Relaxed structures: PbI2

In strained PbI2, one Pb atom in 9 was replaced by Ga, Sb or Bi. All runs used one cell of 27 atoms, in which the atoms and the lattice normal to the strained plane relaxed.

Ga substituting for Pb in PbI2 (P-3m1), under -0.75% of biaxial strain in the (0001) plane, 1 in 9, spin-polarized, relaxed in PBE+D3(BJ) (VASP):
{"group": "R-3m", "cell": {"a": 13.573, "c": 20.833}, "sites": [["Ga", "3a", 0, 0, 0], ["I", "18h", 0.103, 0.2059, 0.0863], ["I", "18h", 0.1075, 0.5537, 0.0922], ["I", "18h", 0.1101, 0.2202, 0.757], ["Pb", "6c", 0, 0, 0.3362], ["Pb", "18f", 0, 0.331, 0]]}

Sb substituting for Pb in PbI2 (P-3m1), under -0.75% of biaxial strain in the (0001) plane, 1 in 9, relaxed in PBE+D3(BJ) (VASP):
{"group": "R-3m", "cell": {"a": 13.573, "c": 20.882}, "sites": [["I", "18h", 0.1077, 0.2154, 0.0878], ["I", "18h", 0.1092, 0.5546, 0.0927], ["I", "18h", 0.1103, 0.2207, 0.7571], ["Pb", "6c", 0, 0, 0.3351], ["Pb", "18f", 0, 0.335, 0], ["Sb", "3a", 0, 0, 0]]}

Bi substituting for Pb in PbI2 (P-3m1), under -0.75% of biaxial strain in the (0001) plane, 1 in 9, relaxed in PBE+D3(BJ) (VASP):
{"group": "R-3m", "cell": {"a": 13.573, "c": 20.939}, "sites": [["Bi", "3a", 0, 0, 0], ["I", "18h", 0.1096, 0.2193, 0.0885], ["I", "18h", 0.1102, 0.5551, 0.0924], ["I", "18h", 0.1105, 0.2211, 0.7571], ["Pb", "6c", 0, 0, 0.3343], ["Pb", "18f", 0, 0.3359, 0]]}
